Relaxed structures: Pt3TeSe5

In Pt3TeSe5, every Pt atom was replaced by Pd or Sn. Each began in the structure of Pt3TeSe5, and the atoms and the lattice relaxed within its symmetry.

Pd3TeSe5 (P3m1), held on the lattice of Pt3TeSe5, relaxed in PBE+D3(BJ) (GPAW):
{"group": "P3m1", "cell": {"a": 3.824, "c": 14.492}, "sites": [["Pd", "1a", 0, 0, 0.0081], ["Pd", "1a", 0, 0, 0.3349], ["Pd", "1a", 0, 0, 0.6605], ["Se", "1b", "1/3", "2/3", 0.2473], ["Se", "1b", "1/3", "2/3", 0.5718], ["Se", "1c", "2/3", "1/3", 0.0987], ["Se", "1c", "2/3", "1/3", 0.4228], ["Se", "1c", "2/3", "1/3", 0.7489], ["Te", "1b", "1/3", "2/3", 0.9072]]}
